Cd2Mn3O5 (I4/mmm)

The starting structure is that of MnO (Fm-3m), with 2/5 of the Mn replaced by Cd in one ordered arrangement.

How was it computed?
VASP relaxed the cell in PBEsol, with PBE PAW potentials (O, Mn_pv, Cd), a 520 eV cutoff, Gaussian smearing of 0.1 eV. A copy was also relaxed with the machine-learned potential MACE-MPA-0.

Computing times, on virtual CPUs of a shared server
Method | k-points | One run
PBEsol (VASP) | 10×10×10 | 2.3 min on 12 CPUs
MACE-MPA-0 | n/a | under 1 s on 1 CPU
One run is the wall time to compute the 10-atom cell from scratch, at fixed geometry with those k-points, plus any analysis of its bands, orbitals and charges, which differs between methods.

The density of states is a broadened average over interpolated bands, and can be 20% or more from the value at the Fermi level itself. PBEsol often misses the gap of magnetic compounds like this one. The formation energy's elemental references include antiferromagnetic fcc Mn. The spins were started parallel, and another order may lie lower.

Where are the atoms?
data_Cd2Mn3O5
_symmetry_space_group_name_H-M 'I4/mmm'
_symmetry_Int_Tables_number 139
_cell_length_a 3.234
_cell_length_b 3.234
_cell_length_c 22.524
_cell_angle_alpha 90
_cell_angle_beta 90
_cell_angle_gamma 90
loop_
_atom_site_label
_atom_site_fract_x
_atom_site_fract_y
_atom_site_fract_z
O1 0 0 0.3978
O2 0 0 0
O3 0 0 0.2059
Mn1 0 0 0.2988
Mn2 0 0 0.5
Cd1 0 0 0.1022

What is known of its stability?
At 0 K, MACE-MPA-0 finds no imaginary vibration in a supercell of 40 atoms.

What does the calculation predict?
Property | Method and value
Formation energy (eV/atom) | PBEsol gives −1.111
Spin moment per atom (μB) | PBEsol gives 1.48
Volume per atom (Å³) | PBEsol gives 11.78, MACE-MPA-0 gives 12.50
Bulk modulus (GPa) | MACE-MPA-0 gives 153
Density of states at E_F (states/eV per atom) | PBEsol gives 0.19

It has no band gap in PBEsol, and the states at the Fermi level are mainly Mn d and O p.